Relaxed structures: Ag2BiAsS4

In Ag2BiAsS4, every As atom was replaced by P or Sb. Each began in the structure of Ag2BiAsS4, and the atoms and the lattice relaxed within its symmetry.

Ag2BiSbS4 (C2/m), held on the lattice of Ag2BiAsS4, relaxed in PBEsol (VASP):
{"group": "C2/m", "cell": {"a": 12.441, "b": 3.843, "c": 6.69, "beta": 100.37}, "sites": [["Ag", "4i", 0.2458, 0.5, 0.7494], ["Bi", "2c", 0, 0, 0.5], ["S", "4i", 0.1309, 0, 0.8836], ["S", "4i", 0.134, 0.5, 0.3709], ["Sb", "2b", 0, 0.5, 0]]}
